Relaxed structures: HfPd2Cu

In HfPd2Cu, every Cu atom was replaced by Mn, Ni, Ag or Au. Each began in the structure of HfPd2Cu, and the atoms and the lattice relaxed within its symmetry.

HfPd2Cu (I4/mmm), relaxed in rVV10 (VASP):
{"group": "I4/mmm", "cell": {"a": 4.02, "c": 7.908}, "sites": [["Cu", "2b", 0, 0, 0.5], ["Hf", "2a", 0, 0, 0], ["Pd", "4d", 0, 0.5, 0.25]]}

HfPd2Cu (I4/mmm), relaxed in HISS (our DFT code):
{"group": "I4/mmm", "cell": {"a": 3.971, "c": 7.766}, "sites": [["Cu", "2b", 0, 0, 0.5], ["Hf", "2a", 0, 0, 0], ["Pd", "4d", 0, 0.5, 0.25]]}

HfPd2Mn (I4/mmm), spin-polarized, relaxed in PBEsol (our DFT code):
{"group": "I4/mmm", "cell": {"a": 3.977, "c": 7.803}, "sites": [["Hf", "2a", 0, 0, 0], ["Mn", "2b", 0, 0, 0.5], ["Pd", "4d", 0, 0.5, 0.25]]}

HfPd2Ni (I4/mmm), relaxed in PBEsol (our DFT code):
{"group": "I4/mmm", "cell": {"a": 3.877, "c": 7.81}, "sites": [["Hf", "2a", 0, 0, 0], ["Ni", "2b", 0, 0, 0.5], ["Pd", "4d", 0, 0.5, 0.25]]}

HfPd2Ni (I4/mmm), relaxed in HISS (our DFT code):
{"group": "I4/mmm", "cell": {"a": 3.902, "c": 7.816}, "sites": [["Hf", "2a", 0, 0, 0], ["Ni", "2b", 0, 0, 0.5], ["Pd", "4d", 0, 0.5, 0.25]]}

HfPd2Ni (I4/mmm), relaxed in HSE06 (our DFT code):
{"group": "I4/mmm", "cell": {"a": 3.909, "c": 7.833}, "sites": [["Hf", "2a", 0, 0, 0], ["Ni", "2b", 0, 0, 0.5], ["Pd", "4d", 0, 0.5, 0.25]]}

HfPd2Ag (I4/mmm), relaxed in PBEsol (our DFT code):
{"group": "I4/mmm", "cell": {"a": 4.046, "c": 7.865}, "sites": [["Ag", "2b", 0, 0, 0.5], ["Hf", "2a", 0, 0, 0], ["Pd", "4d", 0, 0.5, 0.25]]}

HfPd2Ag (I4/mmm), relaxed in HISS (our DFT code):
{"group": "I4/mmm", "cell": {"a": 4.091, "c": 7.867}, "sites": [["Ag", "2b", 0, 0, 0.5], ["Hf", "2a", 0, 0, 0], ["Pd", "4d", 0, 0.5, 0.25]]}

HfPd2Ag (I4/mmm), relaxed in HSE06 (our DFT code):
{"group": "I4/mmm", "cell": {"a": 4.089, "c": 7.901}, "sites": [["Ag", "2b", 0, 0, 0.5], ["Hf", "2a", 0, 0, 0], ["Pd", "4d", 0, 0.5, 0.25]]}

HfPd2Au (I4/mmm), relaxed in PBEsol (our DFT code):
{"group": "I4/mmm", "cell": {"a": 4.015, "c": 8.014}, "sites": [["Au", "2b", 0, 0, 0.5], ["Hf", "2a", 0, 0, 0], ["Pd", "4d", 0, 0.5, 0.25]]}

HfPd2Au (I4/mmm), relaxed in rVV10 (VASP):
{"group": "I4/mmm", "cell": {"a": 4.105, "c": 8.205}, "sites": [["Au", "2b", 0, 0, 0.5], ["Hf", "2a", 0, 0, 0], ["Pd", "4d", 0, 0.5, 0.25]]}

HfPd2Au (I4/mmm), relaxed in HISS (our DFT code):
{"group": "I4/mmm", "cell": {"a": 4.045, "c": 8.033}, "sites": [["Au", "2b", 0, 0, 0.5], ["Hf", "2a", 0, 0, 0], ["Pd", "4d", 0, 0.5, 0.25]]}

HfPd2Au (I4/mmm), relaxed in HSE06 (our DFT code):
{"group": "I4/mmm", "cell": {"a": 4.047, "c": 8.058}, "sites": [["Au", "2b", 0, 0, 0.5], ["Hf", "2a", 0, 0, 0], ["Pd", "4d", 0, 0.5, 0.25]]}

HfPd2Ag (I4/mmm), held on the lattice of HfPd2Cu, relaxed in r2SCAN (our DFT code):
{"group": "I4/mmm", "cell": {"a": 3.959, "c": 7.784}, "sites": [["Ag", "2b", 0, 0, 0.5], ["Hf", "2a", 0, 0, 0], ["Pd", "4d", 0, 0.5, 0.25]]}

HfPd2Ag (I4/mmm), held on the lattice of HfPd2Cu, relaxed in PBEsol (our DFT code):
{"group": "I4/mmm", "cell": {"a": 3.932, "c": 7.753}, "sites": [["Ag", "2b", 0, 0, 0.5], ["Hf", "2a", 0, 0, 0], ["Pd", "4d", 0, 0.5, 0.25]]}

HfPd2Ag (I4/mmm), held on the lattice of HfPd2Cu, relaxed in HISS (our DFT code):
{"group": "I4/mmm", "cell": {"a": 3.971, "c": 7.766}, "sites": [["Ag", "2b", 0, 0, 0.5], ["Hf", "2a", 0, 0, 0], ["Pd", "4d", 0, 0.5, 0.25]]}

HfPd2Ag (I4/mmm), held on the lattice of HfPd2Cu, relaxed in HSE06 (our DFT code):
{"group": "I4/mmm", "cell": {"a": 3.972, "c": 7.795}, "sites": [["Ag", "2b", 0, 0, 0.5], ["Hf", "2a", 0, 0, 0], ["Pd", "4d", 0, 0.5, 0.25]]}
